Cubic NaBaZrTaO6 from first principles

NaBaZrTaO6 was derived from NaSrZrNbO6 (F-43m) by replacing Sr by Ba, then replacing Nb by Ta.

LDA: plane-wave DFT (VASP), gave the structure
HSE06: hybrid DFT (Quantum ESPRESSO), at the LDA geometry
SevenNet-l3i5: machine-learned potential, relaxed for itself
r2SCAN: meta-GGA DFT (GPAW), at the LDA geometry

Computing times, on virtual CPUs of a shared server
Method | k-points | One run
LDA (VASP) | 6×6×6 | not given
r2SCAN (GPAW) | 6×6×6 | 7.3 min on 2 CPUs
HSE06 (Quantum ESPRESSO) | 3×3×3 | not given
SevenNet-l3i5 | n/a | under 1 s on 1 CPU
One run is the wall time to compute the 10-atom cell from scratch, at fixed geometry with those k-points, plus any analysis of its bands, orbitals and charges, which differs between methods.

Property | Method and value
Band gap (eV) | LDA gives 2.64, HSE06 gives 4.25, r2SCAN gives 3.28
Formation energy (eV/atom) | LDA gives −3.330, SevenNet-l3i5 gives −2.932
Volume per atom (Å³) | LDA gives 13.32, SevenNet-l3i5 gives 14.08
Bulk modulus (GPa) | SevenNet-l3i5 gives 166
Harmonic-mean electron mass (m_e) | LDA gives 0.439, r2SCAN gives 0.477
Mean electronic permittivity | LDA gives 4.96
Highest TO phonon at Γ (cm⁻¹) | LDA gives 894, SevenNet-l3i5 gives 844

In LDA the gap is direct; the valence edge is mainly O p; the conduction edge is mainly Ta d and Zr d.

At 0 K, LDA finds it unstable, with imaginary vibration at the zone centre (down to 71i cm⁻¹).

Cubic, F-43m (No. 216), with a = 8.107 Å
O 24f (0, 0, 0.244)
Na 4c (1/4, 1/4, 1/4)
Ba 4d (1/4, 1/4, 3/4)
Zr 4b (0, 0, 1/2)
Ta 4a (0, 0, 0)

Zr has 6 O at 2.07 Å; Ta has 6 O at 1.98 Å.